Computed properties of BaEuTi2O6 (I-42m)

This crystal was modelled from EuTiO3 (I4/mcm) by replacing 50% of the Eu by Ba in an ordered pattern.

How was it computed?
The DFT code relaxed the cell in LDA, with the DFT code's soft PAW datasets, plane waves to 420 eV, Gaussian smearing of 0.1 eV. A copy was also relaxed with the machine-learned potential MACE-MPA-0.

Computing times, on virtual CPUs of a shared Intel Xeon (Granite Rapids) server
Method | k-points | One run
LDA | 8×8×8 | 2.7 min on 2 CPUs
HSE06 | 5×5×5 | 2 min on 8 CPUs
MACE-MPA-0 | n/a | under 1 s on 1 CPU
One run is the wall time to compute the 10-atom cell from scratch, at fixed geometry with those k-points, plus any analysis of its bands, orbitals and charges, which differs between methods.

The density of states is a broadened average over interpolated bands, and can be 20% or more from the value at the Fermi level itself. The orbitals' densities at the program's own Fermi level add up to more than the LDA density of states. Two such values in three are over 10% too low, and some by half. LDA often misses the gap of magnetic compounds like this one. LDA: Without U the 4f levels lie too near the Fermi level. Bulk BaEuTi2O6 was computed with parallel spins. At its relaxed geometry under LDA, the lower of two antiparallel starts ends within 15 meV per magnetic atom, so the true order is left open.

What does the calculation predict?
Property | Method and value
Formation energy (eV/atom) | LDA gives −3.529, MACE-MPA-0 gives −3.247
Spin moment per atom (μB) | LDA gives 0.68
Volume per atom (Å³) | LDA gives 11.73, MACE-MPA-0 gives 12.69
Density of states within 0.4 eV of E_F (states/eV per atom) | LDA gives 0.59

It has no band gap in LDA, and the states at the Fermi level are mainly Eu f and Ti d.

What has been measured?
A sample of this composition has been made, with a cell that fits Pm-3m (Rushchanskii et al., 2010).

What is known of its stability?
At 0 K, LDA finds a vibration that is very soft or unstable.

Where are the atoms?
The crystal is tetragonal (I-42m). Its primitive cell in POSCAR format:
BaEuTi2O6
1.0
-2.7397 -2.7397 3.9074
2.7397 2.7397 3.9074
-2.7397 2.7397 -3.9074
O Ti Ba Eu
6 2 1 1
Direct
0.75 0.75 0
0.25 0.25 0
0.2339 0.7339 0.9463
0.7876 0.2876 0.0537
0.7124 0.7661 0.5
0.2661 0.2124 0.5
0 0 0
0.5 0.5 0
0.75 0.25 0.5
0.25 0.75 0.5